Relaxed structures: RbAcIn2Br6

In RbAcIn2Br6, one In atom in 6 (site 1 of 2) was replaced by Hg or Tl. All runs used one cell of 30 atoms, in which the atoms and the lattice relaxed.

Hg substituting for In (site 1 of 2) in RbAcIn2Br6 (R3), 1 in 6, spin-polarized, relaxed in r2SCAN (VASP):
30
Lattice="-8.3022 0 0 4.1511 7.1899 0 0 0 -21.2175" pbc="T T T"
Br 1.207 2.826 -19.9
Br -2.307 4.732 -19.9
Br 1.1 6.822 -19.9
In -4.151 2.397 -18.481
Ac 0 4.793 -17.879
Br -5.156 0.032 -16.38
Br -1.601 2.709 -16.38
Br -5.696 4.449 -16.38
In 0 0 -15.056
Rb -4.151 2.397 -14.071
Br 1.085 2.007 -12.743
Br -2.956 5.247 -12.743
Br 1.871 7.127 -12.743
In 0 4.793 -11.367
Ac 0 0 -10.703
Br -0.973 2.474 -9.242
Br 2.495 5.11 -9.242
Br -1.522 6.795 -9.242
In -4.151 2.397 -8.15
Rb 0 4.793 -6.791
Br -2.689 0.59 -5.884
Br -6.446 2.033 -5.884
Br -3.318 4.566 -5.884
Hg 0 0 -4.406
Ac -4.151 2.397 -3.85
Br -5.691 0.228 -2.404
Br -1.503 2.147 -2.404
Br -5.259 4.815 -2.404
In 0 4.793 -0.962
Rb 0 0 -0.134

Hg substituting for In (site 1 of 2) in RbAcIn2Br6 (R3), 1 in 6, spin-polarized, relaxed in PBEsol (VASP):
30
Lattice="-8.1197 0 0 4.0599 7.0319 0 0 0 -21.2184" pbc="T T T"
Br 1.235 2.762 -19.88
Br -2.285 4.581 -19.88
Br 1.05 6.72 -19.88
In -4.06 2.344 -18.418
Ac 0 4.688 -17.888
Br -5.102 0.038 -16.391
Br -1.542 2.594 -16.391
Br -5.535 4.399 -16.391
In 0 0 -15.059
Rb -4.06 2.344 -14.051
Br 0.969 2.039 -12.78
Br -2.779 5.173 -12.78
Br 1.81 6.851 -12.78
In 0 4.688 -11.297
Ac 0 0 -10.762
Br -1.081 2.394 -9.298
Br 2.527 4.898 -9.298
Br -1.446 6.771 -9.298
In -4.06 2.344 -7.993
Rb 0 4.688 -6.871
Br -2.591 0.576 -5.872
Br -6.326 1.956 -5.872
Br -3.263 4.5 -5.872
Hg 0 0 -4.3
Ac -4.06 2.344 -3.856
Br -5.497 0.129 -2.425
Br -1.423 2.207 -2.425
Br -5.26 4.696 -2.425
In 0 4.688 -0.906
Rb 0 0 -0.181

Tl substituting for In (site 1 of 2) in RbAcIn2Br6 (R3), 1 in 6, relaxed in r2SCAN (VASP):
30
Lattice="-8.4197 0 0 4.2099 7.2917 0 0 0 -20.8753" pbc="T T T"
Rb 0 0 -20.748
Br 1.242 2.935 -19.603
Br -2.289 4.749 -19.603
Br 1.047 6.9 -19.603
In -4.21 2.431 -18.214
Ac 0 4.861 -17.568
Br -5.195 0.043 -16.119
Br -1.65 2.771 -16.119
Br -5.785 4.477 -16.119
In 0 0 -14.957
Rb -4.21 2.431 -13.794
Br 1.035 2.046 -12.675
Br -2.956 5.373 -12.675
Br 1.921 7.165 -12.675
In 0 4.861 -11.27
Ac 0 0 -10.639
Br -0.992 2.465 -9.18
Br 2.572 5.2 -9.18
Br -1.579 6.919 -9.18
In -4.21 2.431 -7.972
Rb 0 4.861 -6.868
Br -2.985 0.499 -5.695
Br -6.495 2.336 -5.695
Br -3.15 4.457 -5.695
Tl 0 0 -4.314
Ac -4.21 2.431 -3.644
Br -5.846 0.346 -2.183
Br -1.587 2.056 -2.183
Br -5.197 4.89 -2.183
In 0 4.861 -1.008

Tl substituting for In (site 1 of 2) in RbAcIn2Br6 (R3), 1 in 6, relaxed in PBEsol (VASP):
30
Lattice="-8.2333 0 0 4.1166 7.1302 0 0 0 -20.976" pbc="T T T"
Rb 0 0 -20.882
Br 1.278 2.878 -19.684
Br -2.263 4.585 -19.684
Br 0.986 6.798 -19.684
In -4.117 2.377 -18.246
Ac 0 4.753 -17.673
Br -5.164 0.043 -16.233
Br -1.571 2.637 -16.233
Br -5.614 4.451 -16.233
In 0 0 -14.966
Rb -4.117 2.377 -13.901
Br 0.976 2.052 -12.716
Br -2.828 5.259 -12.716
Br 1.852 6.95 -12.716
In 0 4.753 -11.264
Ac 0 0 -10.707
Br -1.057 2.41 -9.26
Br 2.558 5.01 -9.26
Br -1.501 6.84 -9.26
In -4.117 2.377 -7.956
Rb 0 4.753 -6.949
Br -2.876 0.488 -5.707
Br -6.373 2.246 -5.707
Br -3.102 4.396 -5.707
Tl 0 0 -4.281
Ac -4.117 2.377 -3.68
Br -5.681 0.268 -2.227
Br -1.509 2.076 -2.227
Br -5.161 4.785 -2.227
In 0 4.753 -0.958
